Relaxed structures from a DFT study of SiGe (F-43m) with In on 1.56% of the Ge sites (3.7×10²⁰ cm⁻³); ordered alloy, periodic array of neutral dopants, at the undoped r2SCAN lattice

They can include metastable forms, forms that only their symmetry keeps from distorting, and reference structures, such as a clean host or a free molecule. Many lattices were held, and may come from another functional.

A doped cell (63 Ge, 1 In and 64 Si atoms), relaxed in r2SCAN on the undoped crystal's lattice:
128
Lattice="0 11.0936 11.0936 11.0936 0 11.0936 11.0936 11.0936 0" pbc="T T T"
In 0 0 0
Ge 2.793 2.793 0.013
Ge 5.547 5.547 -0.001
Ge 8.301 8.301 0.013
Si 4.173 4.173 1.384
Si 6.921 6.921 1.384
Si 1.451 1.451 1.451
Si 9.642 9.642 1.451
Ge 2.793 0.013 2.793
Ge 0.013 2.793 2.793
Ge 5.546 2.774 2.774
Ge 2.774 5.546 2.774
Ge 8.32 5.548 2.774
Ge 5.548 8.32 2.774
Ge 11.08 8.301 2.793
Ge 8.301 11.08 2.793
Si 4.173 1.384 4.173
Si 1.384 4.173 4.173
Si 6.934 4.16 4.16
Si 4.16 6.934 4.16
Si 9.709 6.921 4.173
Si 6.921 9.709 4.173
Si 12.478 9.709 4.154
Si 9.709 12.478 4.154
Ge 5.547 -0.001 5.547
Ge 2.774 2.774 5.546
Ge 8.32 2.774 5.548
Ge -0.001 5.547 5.547
Ge 5.547 5.547 5.547
Ge 11.095 5.547 5.547
Ge 2.774 8.32 5.548
Ge 8.32 8.32 5.546
Ge 13.865 8.323 5.546
Ge 5.547 11.095 5.547
Ge 11.094 11.094 5.545
Ge 8.323 13.865 5.546
Si 6.921 1.384 6.921
Si 4.16 4.16 6.934
Si 9.709 4.173 6.921
Si 1.384 6.921 6.921
Si 6.934 6.934 6.934
Si 12.48 6.933 6.933
Si 4.173 9.709 6.921
Si 9.707 9.707 6.932
Si 15.254 9.707 6.933
Si 6.933 12.48 6.933
Si 12.48 12.48 6.932
Si 9.707 15.254 6.933
Ge 8.301 0.013 8.301
Ge 5.548 2.774 8.32
Ge 11.08 2.793 8.301
Ge 2.774 5.548 8.32
Ge 8.32 5.546 8.32
Ge 13.865 5.546 8.323
Ge 0.013 8.301 8.301
Ge 5.546 8.32 8.32
Ge 11.093 8.32 8.32
Ge 16.641 8.323 8.323
Ge 2.793 11.08 8.301
Ge 8.32 11.093 8.32
Ge 13.867 11.094 8.32
Ge 5.546 13.865 8.323
Ge 11.094 13.867 8.32
Ge 8.323 16.641 8.323
Si 9.642 1.451 9.642
Si 1.451 9.642 9.642
Si 6.921 4.173 9.709
Si 12.478 4.154 9.709
Si 4.173 6.921 9.709
Si 9.707 6.932 9.707
Si 15.254 6.933 9.707
Si 6.932 9.707 9.707
Si 12.481 9.707 9.707
Si 18.033 9.709 9.709
Si 4.154 12.478 9.709
Si 9.707 12.481 9.707
Si 15.255 12.48 9.707
Si 6.933 15.254 9.707
Si 12.48 15.255 9.707
Si 9.709 18.033 9.709
Ge 8.301 2.793 11.08
Ge 5.547 5.547 11.095
Ge 11.094 5.545 11.094
Ge 2.793 8.301 11.08
Ge 8.32 8.32 11.093
Ge 13.867 8.32 11.094
Ge 5.545 11.094 11.094
Ge 11.094 11.094 11.094
Ge 16.642 11.094 11.094
Ge 8.32 13.867 11.094
Ge 13.867 13.867 11.093
Ge 11.094 16.642 11.094
Si 9.709 4.154 12.478
Si 6.933 6.933 12.48
Si 12.48 6.932 12.48
Si 4.154 9.709 12.478
Si 9.707 9.707 12.481
Si 15.255 9.707 12.48
Si 6.932 12.48 12.48
Si 12.481 12.481 12.481
Si 18.033 12.478 12.478
Si 9.707 15.255 12.48
Si 15.254 15.254 12.48
Si 12.478 18.033 12.478
Ge 8.323 5.546 13.865
Ge 5.546 8.323 13.865
Ge 11.094 8.32 13.867
Ge 8.32 11.094 13.867
Ge 13.867 11.093 13.867
Ge 11.093 13.867 13.867
Ge 16.641 13.865 13.865
Ge 13.865 16.641 13.865
Si 9.707 6.933 15.254
Si 6.933 9.707 15.254
Si 12.48 9.707 15.255
Si 9.707 12.48 15.255
Si 15.254 12.48 15.254
Si 12.48 15.254 15.254
Si 18.028 15.253 15.253
Si 15.253 18.028 15.253
Ge 8.323 8.323 16.641
Ge 11.094 11.094 16.642
Ge 13.865 13.865 16.641
Ge 16.64 16.64 16.64
Si 9.709 9.709 18.033
Si 12.478 12.478 18.033
Si 15.253 15.253 18.028
Si 18.028 18.028 18.028
